Relaxed structures: MgZn3Se3Te

Biaxial strain was applied to MgZn3Se3Te in the (001) plane. Positive strain is tensile. Indices refer to the conventional cell of the ordered crystal (Amm2). The atoms and the rest of the lattice relaxed, so that the only stress is the imposed one.

MgZn3Se3Te (Amm2), relaxed in GAM (VASP):
{"group": "Amm2", "cell": {"a": 4.251, "b": 8.499, "c": 12.008}, "sites": [["Mg", "2b", 0.5, 0, 0.9988], ["Se", "2a", 0, 0, 0.8713], ["Se", "4e", 0.5, 0.2463, 0.6269], ["Te", "2a", 0, 0, 0.3744], ["Zn", "2b", 0.5, 0, 0.5093], ["Zn", "4d", 0, 0.2396, 0.7462]]}

MgZn3Se3Te (Amm2), relaxed in LDA (CP2K):
{"group": "Amm2", "cell": {"a": 4.088, "b": 8.189, "c": 11.569}, "sites": [["Mg", "2b", 0.5, 0, 0.9997], ["Se", "2a", 0, 0, 0.8676], ["Se", "4e", 0.5, 0.243, 0.629], ["Te", "2a", 0, 0, 0.3741], ["Zn", "2b", 0.5, 0, 0.5096], ["Zn", "4d", 0, 0.2403, 0.7455]]}

MgZn3Se3Te (Amm2), -3% biaxial strain in the (001) plane, relaxed in r2SCAN (our DFT code):
{"group": "Amm2", "cell": {"a": 4.012, "b": 8.035, "c": 12.118}, "sites": [["Mg", "2b", 0.5, 0, 0.9972], ["Se", "2a", 0, 0, 0.8673], ["Se", "4e", 0.5, 0.2473, 0.6282], ["Te", "2a", 0, 0, 0.376], ["Zn", "2b", 0.5, 0, 0.5118], ["Zn", "4d", 0, 0.2413, 0.7457]]}

MgZn3Se3Te (Amm2), -3% biaxial strain in the (001) plane, relaxed in PBEsol (our DFT code):
{"group": "Amm2", "cell": {"a": 3.989, "b": 7.993, "c": 12.073}, "sites": [["Mg", "2b", 0.5, 0, 0.9968], ["Se", "2a", 0, 0, 0.8661], ["Se", "4e", 0.5, 0.2471, 0.6286], ["Te", "2a", 0, 0, 0.3763], ["Zn", "2b", 0.5, 0, 0.5121], ["Zn", "4d", 0, 0.2421, 0.7457]]}

MgZn3Se3Te (Amm2), -3% biaxial strain in the (001) plane, relaxed in GAM (VASP):
{"group": "Amm2", "cell": {"a": 4.124, "b": 8.245, "c": 12.377}, "sites": [["Mg", "2b", 0.5, 0, 0.9978], ["Se", "2a", 0, 0, 0.8702], ["Se", "4e", 0.5, 0.2478, 0.627], ["Te", "2a", 0, 0, 0.3754], ["Zn", "2b", 0.5, 0, 0.5102], ["Zn", "4d", 0, 0.2406, 0.7461]]}

MgZn3Se3Te (Amm2), -3% biaxial strain in the (001) plane, relaxed in LDA (CP2K):
{"group": "Amm2", "cell": {"a": 3.966, "b": 7.943, "c": 11.986}, "sites": [["Mg", "2b", 0.5, 0, 0.9969], ["Se", "2a", 0, 0, 0.8654], ["Se", "4e", 0.5, 0.2462, 0.629], ["Te", "2a", 0, 0, 0.3765], ["Zn", "2b", 0.5, 0, 0.512], ["Zn", "4d", 0, 0.2428, 0.7456]]}

MgZn3Se3Te (Amm2), -1.5% biaxial strain in the (001) plane, relaxed in r2SCAN (our DFT code):
{"group": "Amm2", "cell": {"a": 4.074, "b": 8.159, "c": 11.915}, "sites": [["Mg", "2b", 0.5, 0, 0.998], ["Se", "2a", 0, 0, 0.868], ["Se", "4e", 0.5, 0.2461, 0.6282], ["Te", "2a", 0, 0, 0.3753], ["Zn", "2b", 0.5, 0, 0.5111], ["Zn", "4d", 0, 0.2406, 0.7456]]}

MgZn3Se3Te (Amm2), -1.5% biaxial strain in the (001) plane, relaxed in PBEsol (our DFT code):
{"group": "Amm2", "cell": {"a": 4.051, "b": 8.117, "c": 11.864}, "sites": [["Mg", "2b", 0.5, 0, 0.998], ["Se", "2a", 0, 0, 0.8671], ["Se", "4e", 0.5, 0.2455, 0.6286], ["Te", "2a", 0, 0, 0.3753], ["Zn", "2b", 0.5, 0, 0.5111], ["Zn", "4d", 0, 0.241, 0.7456]]}

MgZn3Se3Te (Amm2), -1.5% biaxial strain in the (001) plane, relaxed in GAM (VASP):
{"group": "Amm2", "cell": {"a": 4.188, "b": 8.372, "c": 12.193}, "sites": [["Mg", "2b", 0.5, 0, 0.9986], ["Se", "2a", 0, 0, 0.871], ["Se", "4e", 0.5, 0.2468, 0.6269], ["Te", "2a", 0, 0, 0.3747], ["Zn", "2b", 0.5, 0, 0.5094], ["Zn", "4d", 0, 0.2398, 0.7462]]}

MgZn3Se3Te (Amm2), -1.5% biaxial strain in the (001) plane, relaxed in LDA (CP2K):
{"group": "Amm2", "cell": {"a": 4.027, "b": 8.066, "c": 11.779}, "sites": [["Mg", "2b", 0.5, 0, 0.9986], ["Se", "2a", 0, 0, 0.8667], ["Se", "4e", 0.5, 0.2442, 0.629], ["Te", "2a", 0, 0, 0.3751], ["Zn", "2b", 0.5, 0, 0.5105], ["Zn", "4d", 0, 0.2413, 0.7455]]}

MgZn3Se3Te (Amm2), +1.5% biaxial strain in the (001) plane, relaxed in r2SCAN (our DFT code):
{"group": "Amm2", "cell": {"a": 4.199, "b": 8.408, "c": 11.493}, "sites": [["Mg", "2b", 0.5, 0, 0.9997], ["Se", "2a", 0, 0, 0.8696], ["Se", "4e", 0.5, 0.2439, 0.6281], ["Te", "2a", 0, 0, 0.3737], ["Zn", "2b", 0.5, 0, 0.5097], ["Zn", "4d", 0, 0.2389, 0.7456]]}

MgZn3Se3Te (Amm2), +1.5% biaxial strain in the (001) plane, relaxed in PBEsol (our DFT code):
{"group": "Amm2", "cell": {"a": 4.174, "b": 8.364, "c": 11.432}, "sites": [["Mg", "2b", 0.5, 0, 0.0001], ["Se", "2a", 0, 0, 0.8689], ["Se", "4e", 0.5, 0.243, 0.6285], ["Te", "2a", 0, 0, 0.3734], ["Zn", "2b", 0.5, 0, 0.5094], ["Zn", "4d", 0, 0.2391, 0.7456]]}

MgZn3Se3Te (Amm2), +1.5% biaxial strain in the (001) plane, relaxed in GAM (VASP):
{"group": "Amm2", "cell": {"a": 4.315, "b": 8.627, "c": 11.82}, "sites": [["Mg", "2b", 0.5, 0, 0.9992], ["Se", "2a", 0, 0, 0.8719], ["Se", "4e", 0.5, 0.2457, 0.6267], ["Te", "2a", 0, 0, 0.374], ["Zn", "2b", 0.5, 0, 0.5089], ["Zn", "4d", 0, 0.2392, 0.7462]]}

MgZn3Se3Te (Amm2), +1.5% biaxial strain in the (001) plane, relaxed in LDA (CP2K):
{"group": "Amm2", "cell": {"a": 4.15, "b": 8.312, "c": 11.353}, "sites": [["Mg", "2b", 0.5, 0, 0.9999], ["Se", "2a", 0, 0, 0.868], ["Se", "4e", 0.5, 0.2422, 0.629], ["Te", "2a", 0, 0, 0.3737], ["Zn", "2b", 0.5, 0, 0.5094], ["Zn", "4d", 0, 0.2399, 0.7455]]}

MgZn3Se3Te (Amm2), +3% biaxial strain in the (001) plane, relaxed in r2SCAN (our DFT code):
{"group": "Amm2", "cell": {"a": 4.261, "b": 8.532, "c": 11.271}, "sites": [["Mg", "2b", 0.5, 0, 0.0007], ["Se", "2a", 0, 0, 0.8706], ["Se", "4e", 0.5, 0.2429, 0.628], ["Te", "2a", 0, 0, 0.3727], ["Zn", "2b", 0.5, 0, 0.509], ["Zn", "4d", 0, 0.2381, 0.7455]]}

MgZn3Se3Te (Amm2), +3% biaxial strain in the (001) plane, relaxed in PBEsol (our DFT code):
{"group": "Amm2", "cell": {"a": 4.236, "b": 8.488, "c": 11.204}, "sites": [["Mg", "2b", 0.5, 0, 0.0012], ["Se", "2a", 0, 0, 0.87], ["Se", "4e", 0.5, 0.2418, 0.6284], ["Te", "2a", 0, 0, 0.3723], ["Zn", "2b", 0.5, 0, 0.5086], ["Zn", "4d", 0, 0.2382, 0.7455]]}

MgZn3Se3Te (Amm2), +3% biaxial strain in the (001) plane, relaxed in GAM (VASP):
{"group": "Amm2", "cell": {"a": 4.379, "b": 8.755, "c": 11.628}, "sites": [["Mg", "2b", 0.5, 0, 0.9997], ["Se", "2a", 0, 0, 0.8725], ["Se", "4e", 0.5, 0.2451, 0.6267], ["Te", "2a", 0, 0, 0.3735], ["Zn", "2b", 0.5, 0, 0.5085], ["Zn", "4d", 0, 0.2386, 0.7462]]}

MgZn3Se3Te (Amm2), +3% biaxial strain in the (001) plane, relaxed in LDA (CP2K):
{"group": "Amm2", "cell": {"a": 4.211, "b": 8.434, "c": 11.128}, "sites": [["Mg", "2b", 0.5, 0, 0.0014], ["Se", "2a", 0, 0, 0.8692], ["Se", "4e", 0.5, 0.2408, 0.629], ["Te", "2a", 0, 0, 0.3723], ["Zn", "2b", 0.5, 0, 0.5082], ["Zn", "4d", 0, 0.2387, 0.7454]]}

MgZn3Se3Te (Amm2), +3% biaxial strain in the (001) plane, other dimensions held, relaxed in r2SCAN (our DFT code):
{"group": "Amm2", "cell": {"a": 4.261, "b": 8.532, "c": 11.708}, "sites": [["Mg", "2b", 0.5, 0, 0.9993], ["Se", "2a", 0, 0, 0.8691], ["Se", "4e", 0.5, 0.2434, 0.6281], ["Te", "2a", 0, 0, 0.374], ["Zn", "2b", 0.5, 0, 0.5098], ["Zn", "4d", 0, 0.2389, 0.7458]]}

MgZn3Se3Te (Amm2), +3% biaxial strain in the (001) plane, other dimensions held, relaxed in PBEsol (our DFT code):
{"group": "Amm2", "cell": {"a": 4.236, "b": 8.488, "c": 11.652}, "sites": [["Mg", "2b", 0.5, 0, 0.9996], ["Se", "2a", 0, 0, 0.8683], ["Se", "4e", 0.5, 0.2425, 0.6286], ["Te", "2a", 0, 0, 0.3739], ["Zn", "2b", 0.5, 0, 0.5096], ["Zn", "4d", 0, 0.2391, 0.7458]]}

MgZn3Se3Te (Amm2), +3% biaxial strain in the (001) plane, other dimensions held, relaxed in GAM (VASP):
{"group": "Amm2", "cell": {"a": 4.379, "b": 8.755, "c": 12.008}, "sites": [["Mg", "2b", 0.5, 0, 0.9994], ["Se", "2a", 0, 0, 0.872], ["Se", "4e", 0.5, 0.2451, 0.6267], ["Te", "2a", 0, 0, 0.374], ["Zn", "2b", 0.5, 0, 0.5086], ["Zn", "4d", 0, 0.2387, 0.7464]]}

MgZn3Se3Te (Amm2), +3% biaxial strain in the (001) plane, other dimensions held, relaxed in LDA (CP2K):
{"group": "Amm2", "cell": {"a": 4.211, "b": 8.434, "c": 11.569}, "sites": [["Mg", "2b", 0.5, 0, 0.9999], ["Se", "2a", 0, 0, 0.8675], ["Se", "4e", 0.5, 0.2413, 0.6292], ["Te", "2a", 0, 0, 0.3737], ["Zn", "2b", 0.5, 0, 0.5091], ["Zn", "4d", 0, 0.2395, 0.7456]]}
